Relaxed structures: ZnSiO3

One point defect at a time was put into ZnSiO3: O vacancy (site 1 of 4); Si vacancy (site 2 of 2). The perfect cell has 30 atoms. Its lattice was held, and the atoms relaxed.

A neutral O vacancy (site 1 of 4) in ZnSiO3 (Imm2), 30-atom cell, relaxed in PBEsol (VASP):
29
Lattice="2.1053 0 -5.4772 -6.1223 -4.1271 0.7899 -6.1223 4.1271 0.7899" pbc="T T T"
O -1.071 -1.376 -4.599
O -1.21 1.366 -4.608
Si -0.105 0.063 -4.234
O -7.332 0.01 -3.818
Zn -3.202 -2.793 -3.562
Zn -3.202 0.041 -3.562
Si -6.267 -1.376 -3.423
Si -6.227 1.312 -3.444
Zn -3.939 2.751 -3.163
O -5.148 -2.714 -2.987
O -5.148 -0.038 -2.987
O -0.713 0 -2.559
O -2.814 -1.376 -2.155
O -2.875 1.359 -2.11
O -6.891 -1.376 -1.76
O -6.835 1.375 -1.77
O -8.997 0.016 -1.32
Zn -4.342 -1.376 -0.889
Zn -4.412 1.398 -0.789
Si -7.297 -2.732 -0.684
Si -7.297 -0.019 -0.684
Si -7.266 2.751 -0.681
O -1.571 0.016 -0.405
O -5.584 -2.72 -0.042
Zn -10.534 -0.022 0.001
O -5.584 -0.031 -0.042
O -5.641 2.751 0.007
O -7.723 -1.376 0.39
O -7.694 1.36 0.385

A neutral Si vacancy (site 2 of 2) in ZnSiO3 (Imm2), 30-atom cell, spin-polarized, relaxed in PBEsol (VASP):
{"group": "Imm2", "cell": {"a": 8.254, "b": 10.863, "c": 5.868}, "sites": [["O", "2b", 0, 0.5, 0.39], ["O", "2b", 0, 0.5, 0.9862], ["O", "4c", 0.1648, 0, 0.8834], ["O", "4c", 0.1672, 0, 0.4945], ["O", "4d", 0, 0.1052, 0.1967], ["O", "4d", 0, 0.1709, 0.6671], ["O", "8e", 0.1598, 0.3389, 0.175], ["O", "8e", 0.201, 0.374, 0.6931], ["Si", "2a", 0, 0, 0.6878], ["Si", "4c", 0.1627, 0.5, 0.1979], ["Si", "4c", 0.1657, 0, 0.1858], ["Zn", "4d", 0, 0.3274, 0.8668], ["Zn", "8e", 0.177, 0.2374, 0.4513]]}
